Relaxed structures: Ti

A uniaxial stress strained pure Ti along [11-20]. Positive strain is tensile. The atoms and the rest of the lattice relaxed, so that the only stress is the imposed one.

Ti (P63/mmc), -1% uniaxial strain along [11-20], relaxed in r2SCAN (our DFT code):
{"group": "Cmcm", "cell": {"a": 2.906, "b": 5.104, "c": 4.646}, "sites": [["Ti", "4c", 0, 0.3357, 0.25]]}

Ti (P63/mmc), -1% uniaxial strain along [11-20], relaxed in PBEsol (our DFT code):
{"group": "Cmcm", "cell": {"a": 2.872, "b": 5.041, "c": 4.604}, "sites": [["Ti", "4c", 0, 0.3356, 0.25]]}

Ti (P63/mmc), -1% uniaxial strain along [11-20], relaxed in AM05 (VASP):
{"group": "Cmcm", "cell": {"a": 2.868, "b": 5.034, "c": 4.599}, "sites": [["Ti", "4c", 0, 0.3358, 0.25]]}

Ti (P63/mmc), -1% uniaxial strain along [11-20], relaxed in r2SCAN+rVV10 (VASP):
{"group": "Cmcm", "cell": {"a": 2.899, "b": 5.093, "c": 4.63}, "sites": [["Ti", "4c", 0, 0.3361, 0.25]]}

Ti (P63/mmc), -1% uniaxial strain along [11-20], relaxed in TM (VASP):
{"group": "Cmcm", "cell": {"a": 2.895, "b": 5.082, "c": 4.642}, "sites": [["Ti", "4c", 0, 0.3355, 0.25]]}

Ti (P63/mmc), -1% uniaxial strain along [11-20], relaxed in HSE06 (our DFT code):
{"group": "Cmcm", "cell": {"a": 2.896, "b": 5.09, "c": 4.645}, "sites": [["Ti", "4c", 0, 0.3359, 0.25]]}

Ti (P63/mmc), -1% uniaxial strain along [11-20], relaxed in LDA (CP2K):
{"group": "Cmcm", "cell": {"a": 2.835, "b": 4.988, "c": 4.566}, "sites": [["Ti", "4c", 0, 0.3377, 0.25]]}

Ti (P63/mmc), -0.5% uniaxial strain along [11-20], relaxed in r2SCAN (our DFT code):
{"group": "Cmcm", "cell": {"a": 2.921, "b": 5.094, "c": 4.64}, "sites": [["Ti", "4c", 0, 0.3345, 0.25]]}

Ti (P63/mmc), -0.5% uniaxial strain along [11-20], relaxed in PBEsol (our DFT code):
{"group": "Cmcm", "cell": {"a": 2.887, "b": 5.032, "c": 4.598}, "sites": [["Ti", "4c", 0, 0.3344, 0.25]]}

Ti (P63/mmc), -0.5% uniaxial strain along [11-20], relaxed in AM05 (VASP):
{"group": "Cmcm", "cell": {"a": 2.882, "b": 5.026, "c": 4.593}, "sites": [["Ti", "4c", 0, 0.3346, 0.25]]}

Ti (P63/mmc), -0.5% uniaxial strain along [11-20], relaxed in r2SCAN+rVV10 (VASP):
{"group": "Cmcm", "cell": {"a": 2.914, "b": 5.082, "c": 4.625}, "sites": [["Ti", "4c", 0, 0.3347, 0.25]]}

Ti (P63/mmc), -0.5% uniaxial strain along [11-20], relaxed in TM (VASP):
{"group": "Cmcm", "cell": {"a": 2.909, "b": 5.071, "c": 4.633}, "sites": [["Ti", "4c", 0, 0.3342, 0.25]]}

Ti (P63/mmc), -0.5% uniaxial strain along [11-20], relaxed in HSE06 (our DFT code):
{"group": "Cmcm", "cell": {"a": 2.911, "b": 5.078, "c": 4.642}, "sites": [["Ti", "4c", 0, 0.3346, 0.25]]}

Ti (P63/mmc), -0.5% uniaxial strain along [11-20], relaxed in LDA (CP2K):
{"group": "Cmcm", "cell": {"a": 2.849, "b": 4.974, "c": 4.562}, "sites": [["Ti", "4c", 0, 0.3355, 0.25]]}

Ti (P63/mmc), +0.5% uniaxial strain along [11-20], relaxed in r2SCAN (our DFT code):
{"group": "Cmcm", "cell": {"a": 2.951, "b": 5.077, "c": 4.629}, "sites": [["Ti", "4c", 0, 0.3323, 0.75]]}

Ti (P63/mmc), +0.5% uniaxial strain along [11-20], relaxed in PBEsol (our DFT code):
{"group": "Cmcm", "cell": {"a": 2.916, "b": 5.018, "c": 4.582}, "sites": [["Ti", "4c", 0, 0.3323, 0.75]]}

Ti (P63/mmc), +0.5% uniaxial strain along [11-20], relaxed in AM05 (VASP):
{"group": "Cmcm", "cell": {"a": 2.911, "b": 5.01, "c": 4.58}, "sites": [["Ti", "4c", 0, 0.3321, 0.75]]}

Ti (P63/mmc), +0.5% uniaxial strain along [11-20], relaxed in r2SCAN+rVV10 (VASP):
{"group": "Cmcm", "cell": {"a": 2.943, "b": 5.063, "c": 4.615}, "sites": [["Ti", "4c", 0, 0.332, 0.75]]}

Ti (P63/mmc), +0.5% uniaxial strain along [11-20], relaxed in TM (VASP):
{"group": "Cmcm", "cell": {"a": 2.939, "b": 5.058, "c": 4.624}, "sites": [["Ti", "4c", 0, 0.3326, 0.75]]}

Ti (P63/mmc), +0.5% uniaxial strain along [11-20], relaxed in HSE06 (our DFT code):
{"group": "Cmcm", "cell": {"a": 2.94, "b": 5.055, "c": 4.634}, "sites": [["Ti", "4c", 0, 0.332, 0.75]]}

Ti (P63/mmc), +0.5% uniaxial strain along [11-20], relaxed in LDA (CP2K):
{"group": "Cmcm", "cell": {"a": 2.878, "b": 4.948, "c": 4.55}, "sites": [["Ti", "4c", 0, 0.3313, 0.75]]}

Ti (P63/mmc), +1% uniaxial strain along [11-20], relaxed in r2SCAN (our DFT code):
{"group": "Cmcm", "cell": {"a": 2.965, "b": 5.067, "c": 4.624}, "sites": [["Ti", "4c", 0, 0.3311, 0.75]]}

Ti (P63/mmc), +1% uniaxial strain along [11-20], relaxed in PBEsol (our DFT code):
{"group": "Cmcm", "cell": {"a": 2.93, "b": 5.01, "c": 4.575}, "sites": [["Ti", "4c", 0, 0.3312, 0.75]]}

Ti (P63/mmc), +1% uniaxial strain along [11-20], relaxed in AM05 (VASP):
{"group": "Cmcm", "cell": {"a": 2.926, "b": 5.001, "c": 4.573}, "sites": [["Ti", "4c", 0, 0.331, 0.75]]}

Ti (P63/mmc), +1% uniaxial strain along [11-20], relaxed in r2SCAN+rVV10 (VASP):
{"group": "Cmcm", "cell": {"a": 2.958, "b": 5.054, "c": 4.611}, "sites": [["Ti", "4c", 0, 0.3308, 0.75]]}

Ti (P63/mmc), +1% uniaxial strain along [11-20], relaxed in TM (VASP):
{"group": "Cmcm", "cell": {"a": 2.953, "b": 5.048, "c": 4.619}, "sites": [["Ti", "4c", 0, 0.3312, 0.75]]}

Ti (P63/mmc), +1% uniaxial strain along [11-20], relaxed in HSE06 (our DFT code):
{"group": "Cmcm", "cell": {"a": 2.955, "b": 5.045, "c": 4.629}, "sites": [["Ti", "4c", 0, 0.3309, 0.75]]}

Ti (P63/mmc), +1% uniaxial strain along [11-20], relaxed in LDA (CP2K):
{"group": "Cmcm", "cell": {"a": 2.892, "b": 4.934, "c": 4.545}, "sites": [["Ti", "4c", 0, 0.3293, 0.75]]}

Ti (P63/mmc), +1% uniaxial strain along [11-20], other dimensions held, relaxed in r2SCAN (our DFT code):
{"group": "Cmcm", "cell": {"a": 2.965, "b": 5.085, "c": 4.636}, "sites": [["Ti", "4c", 0, 0.3317, 0.75]]}

Ti (P63/mmc), +1% uniaxial strain along [11-20], other dimensions held, relaxed in PBEsol (our DFT code):
{"group": "Cmcm", "cell": {"a": 2.93, "b": 5.025, "c": 4.59}, "sites": [["Ti", "4c", 0, 0.3316, 0.75]]}

Ti (P63/mmc), +1% uniaxial strain along [11-20], other dimensions held, relaxed in AM05 (VASP):
{"group": "Cmcm", "cell": {"a": 2.926, "b": 5.017, "c": 4.587}, "sites": [["Ti", "4c", 0, 0.3316, 0.75]]}

Ti (P63/mmc), +1% uniaxial strain along [11-20], other dimensions held, relaxed in r2SCAN+rVV10 (VASP):
{"group": "Cmcm", "cell": {"a": 2.958, "b": 5.072, "c": 4.62}, "sites": [["Ti", "4c", 0, 0.3314, 0.75]]}

Ti (P63/mmc), +1% uniaxial strain along [11-20], other dimensions held, relaxed in TM (VASP):
{"group": "Cmcm", "cell": {"a": 2.953, "b": 5.064, "c": 4.63}, "sites": [["Ti", "4c", 0, 0.3319, 0.75]]}

Ti (P63/mmc), +1% uniaxial strain along [11-20], other dimensions held, relaxed in HSE06 (our DFT code):
{"group": "Cmcm", "cell": {"a": 2.955, "b": 5.067, "c": 4.637}, "sites": [["Ti", "4c", 0, 0.3316, 0.75]]}

Ti (P63/mmc), +1% uniaxial strain along [11-20], other dimensions held, relaxed in LDA (CP2K):
{"group": "Cmcm", "cell": {"a": 2.892, "b": 4.96, "c": 4.557}, "sites": [["Ti", "4c", 0, 0.3307, 0.75]]}
